Relaxed structures: NaHS

Shear strain was applied to NaHS between [001] and [010]. The strain is the decrease of the right angle between them, in hundredths of a radian. Indices refer to the conventional cell of the ordered crystal (P21/m). Only the atoms relaxed in the strained cells.

NaHS (P21/m), +1.8% shear strain between [001] and [010], relaxed in PBEsol (GPAW):
{"group": "P-1", "cell": {"a": 3.796, "b": 4.502, "c": 5.853, "alpha": 88.97, "beta": 80.6, "gamma": 89.83}, "sites": [["H", "2i", 0.4278, 0.2431, 0.3908], ["Na", "2i", 0.2378, 0.7493, 0.2321], ["S", "2i", 0.2435, 0.7494, 0.745]]}

NaHS (P21/m), +3.6% shear strain between [001] and [010], relaxed in PBEsol (GPAW):
{"group": "P-1", "cell": {"a": 3.796, "b": 4.502, "c": 5.853, "alpha": 87.94, "beta": 80.6, "gamma": 89.66}, "sites": [["H", "2i", 0.4281, 0.236, 0.3907], ["Na", "2i", 0.2377, 0.7485, 0.2322], ["S", "2i", 0.2434, 0.749, 0.7452]]}

NaHS (P21/m), +5.4% shear strain between [001] and [010], relaxed in PBEsol (GPAW):
{"group": "P-1", "cell": {"a": 3.796, "b": 4.503, "c": 5.855, "alpha": 86.91, "beta": 80.6, "gamma": 89.49}, "sites": [["H", "2i", 0.4285, 0.2296, 0.3906], ["Na", "2i", 0.2374, 0.748, 0.2324], ["S", "2i", 0.2433, 0.7482, 0.7454]]}
